Relaxed structures: ScPt2Sn

In ScPt2Sn, one Sn atom in 8 was replaced by Zn or Ga. All runs used one cell of 32 atoms, in which the atoms and the lattice relaxed.

ScPt2Sn (P63/mmc), relaxed in PBEsol:
{"group": "P6_3/mmc", "cell": {"a": 4.436, "c": 8.608}, "sites": [["Pt", "4f", "1/3", "2/3", 0.0899], ["Sc", "2d", "1/3", "2/3", 0.75], ["Sn", "2a", 0, 0, 0]]}

ScPt2Sn (P63/mmc), relaxed in r2SCAN+SOC:
{"group": "P6_3/mmc", "cell": {"a": 4.445, "c": 8.691}, "sites": [["Pt", "4f", "1/3", "2/3", 0.5904], ["Sc", "2c", "1/3", "2/3", 0.25], ["Sn", "2a", 0, 0, 0]]}

ScPt2Sn (P63/mmc), relaxed in HISS:
{"group": "P6_3/mmc", "cell": {"a": 4.426, "c": 8.692}, "sites": [["Pt", "4f", "1/3", "2/3", 0.5883], ["Sc", "2c", "1/3", "2/3", 0.25], ["Sn", "2a", 0, 0, 0]]}

ScPt2Sn (P63/mmc), relaxed in HSE06:
{"group": "P6_3/mmc", "cell": {"a": 4.441, "c": 8.703}, "sites": [["Pt", "4f", "1/3", "2/3", 0.0891], ["Sc", "2d", "1/3", "2/3", 0.75], ["Sn", "2a", 0, 0, 0]]}

Zn substituting for Sn in ScPt2Sn (P63/mmc), 1 in 8, relaxed in r2SCAN:
{"group": "P-3m1", "cell": {"a": 8.854, "c": 8.701}, "sites": [["Pt", "2d", "1/3", "2/3", 0.0945], ["Pt", "2d", "1/3", "2/3", 0.4112], ["Pt", "6i", 0.1631, 0.3262, 0.9124], ["Pt", "6i", 0.1667, 0.3334, 0.5933], ["Sc", "2d", "1/3", "2/3", 0.7539], ["Sc", "6i", 0.1636, 0.3272, 0.2471], ["Sn", "1b", 0, 0, 0.5], ["Sn", "3e", 0, 0.5, 0], ["Sn", "3f", 0, 0.5, 0.5], ["Zn", "1a", 0, 0, 0]]}

Zn substituting for Sn in ScPt2Sn (P63/mmc), 1 in 8, relaxed in PBEsol:
{"group": "P-3m1", "cell": {"a": 8.833, "c": 8.593}, "sites": [["Pt", "2d", "1/3", "2/3", 0.0936], ["Pt", "2d", "1/3", "2/3", 0.4116], ["Pt", "6i", 0.1629, 0.3257, 0.9128], ["Pt", "6i", 0.1668, 0.3335, 0.5926], ["Sc", "2d", "1/3", "2/3", 0.7539], ["Sc", "6i", 0.1636, 0.3272, 0.2474], ["Sn", "1b", 0, 0, 0.5], ["Sn", "3e", 0, 0.5, 0], ["Sn", "3f", 0, 0.5, 0.5], ["Zn", "1a", 0, 0, 0]]}

Zn substituting for Sn in ScPt2Sn (P63/mmc), 1 in 8, relaxed in r2SCAN+SOC:
{"group": "P-3m1", "cell": {"a": 8.852, "c": 8.676}, "sites": [["Pt", "2d", "1/3", "2/3", 0.5887], ["Pt", "2d", "1/3", "2/3", 0.9058], ["Pt", "6i", 0.1632, 0.3263, 0.0874], ["Pt", "6i", 0.1667, 0.3334, 0.4068], ["Sc", "2d", "1/3", "2/3", 0.2463], ["Sc", "6i", 0.1636, 0.3273, 0.7526], ["Sn", "1b", 0, 0, 0.5], ["Sn", "3e", 0, 0.5, 0], ["Sn", "3f", 0, 0.5, 0.5], ["Zn", "1a", 0, 0, 0]]}

Zn substituting for Sn in ScPt2Sn (P63/mmc), 1 in 8, relaxed in HISS:
{"group": "P-3m1", "cell": {"a": 8.822, "c": 8.673}, "sites": [["Pt", "2d", "1/3", "2/3", 0.093], ["Pt", "2d", "1/3", "2/3", 0.4133], ["Pt", "6i", 0.1645, 0.329, 0.9138], ["Pt", "6i", 0.1666, 0.3332, 0.5906], ["Sc", "2d", "1/3", "2/3", 0.7536], ["Sc", "6i", 0.1637, 0.3274, 0.2471], ["Sn", "1b", 0, 0, 0.5], ["Sn", "3e", 0, 0.5, 0], ["Sn", "3f", 0, 0.5, 0.5], ["Zn", "1a", 0, 0, 0]]}

Zn substituting for Sn in ScPt2Sn (P63/mmc), 1 in 8, relaxed in HSE06:
{"group": "P-3m1", "cell": {"a": 8.851, "c": 8.684}, "sites": [["Pt", "2d", "1/3", "2/3", 0.0937], ["Pt", "2d", "1/3", "2/3", 0.4128], ["Pt", "6i", 0.1641, 0.3282, 0.9132], ["Pt", "6i", 0.1666, 0.3333, 0.5915], ["Sc", "2d", "1/3", "2/3", 0.7538], ["Sc", "6i", 0.1636, 0.3272, 0.247], ["Sn", "1b", 0, 0, 0.5], ["Sn", "3e", 0, 0.5, 0], ["Sn", "3f", 0, 0.5, 0.5], ["Zn", "1a", 0, 0, 0]]}

Ga substituting for Sn in ScPt2Sn (P63/mmc), 1 in 8, relaxed in r2SCAN:
{"group": "P-3m1", "cell": {"a": 8.849, "c": 8.713}, "sites": [["Ga", "1a", 0, 0, 0], ["Pt", "2d", "1/3", "2/3", 0.0916], ["Pt", "2d", "1/3", "2/3", 0.4096], ["Pt", "6i", 0.1619, 0.3238, 0.9121], ["Pt", "6i", 0.1669, 0.3338, 0.5927], ["Sc", "2d", "1/3", "2/3", 0.7525], ["Sc", "6i", 0.1645, 0.3291, 0.2481], ["Sn", "1b", 0, 0, 0.5], ["Sn", "3e", 0, 0.5, 0], ["Sn", "3f", 0, 0.5, 0.5]]}

Ga substituting for Sn in ScPt2Sn (P63/mmc), 1 in 8, relaxed in PBEsol:
{"group": "P-3m1", "cell": {"a": 8.83, "c": 8.604}, "sites": [["Ga", "1a", 0, 0, 0], ["Pt", "2d", "1/3", "2/3", 0.5897], ["Pt", "2d", "1/3", "2/3", 0.9089], ["Pt", "6i", 0.1619, 0.3237, 0.0875], ["Pt", "6i", 0.1669, 0.3338, 0.4079], ["Sc", "2d", "1/3", "2/3", 0.2476], ["Sc", "6i", 0.1646, 0.3292, 0.7516], ["Sn", "1b", 0, 0, 0.5], ["Sn", "3e", 0, 0.5, 0], ["Sn", "3f", 0, 0.5, 0.5]]}

Ga substituting for Sn in ScPt2Sn (P63/mmc), 1 in 8, relaxed in r2SCAN+SOC:
{"group": "P-3m1", "cell": {"a": 8.849, "c": 8.685}, "sites": [["Ga", "1a", 0, 0, 0], ["Pt", "2d", "1/3", "2/3", 0.5903], ["Pt", "2d", "1/3", "2/3", 0.9084], ["Pt", "6i", 0.162, 0.324, 0.0878], ["Pt", "6i", 0.1669, 0.3338, 0.4075], ["Sc", "2d", "1/3", "2/3", 0.2476], ["Sc", "6i", 0.1645, 0.3291, 0.7518], ["Sn", "1b", 0, 0, 0.5], ["Sn", "3e", 0, 0.5, 0], ["Sn", "3f", 0, 0.5, 0.5]]}

Ga substituting for Sn in ScPt2Sn (P63/mmc), 1 in 8, relaxed in HISS:
{"group": "P-3m1", "cell": {"a": 8.814, "c": 8.683}, "sites": [["Ga", "1a", 0, 0, 0], ["Pt", "2d", "1/3", "2/3", 0.5885], ["Pt", "2d", "1/3", "2/3", 0.9104], ["Pt", "6i", 0.1627, 0.3255, 0.0862], ["Pt", "6i", 0.1668, 0.3336, 0.41], ["Sc", "2d", "1/3", "2/3", 0.2478], ["Sc", "6i", 0.1645, 0.329, 0.7521], ["Sn", "1b", 0, 0, 0.5], ["Sn", "3e", 0, 0.5, 0], ["Sn", "3f", 0, 0.5, 0.5]]}

Ga substituting for Sn in ScPt2Sn (P63/mmc), 1 in 8, relaxed in HSE06:
{"group": "P-3m1", "cell": {"a": 8.843, "c": 8.696}, "sites": [["Ga", "1a", 0, 0, 0], ["Pt", "2d", "1/3", "2/3", 0.0903], ["Pt", "2d", "1/3", "2/3", 0.4109], ["Pt", "6i", 0.1625, 0.325, 0.9131], ["Pt", "6i", 0.1668, 0.3337, 0.5909], ["Sc", "2d", "1/3", "2/3", 0.7523], ["Sc", "6i", 0.1645, 0.329, 0.2478], ["Sn", "1b", 0, 0, 0.5], ["Sn", "3e", 0, 0.5, 0], ["Sn", "3f", 0, 0.5, 0.5]]}
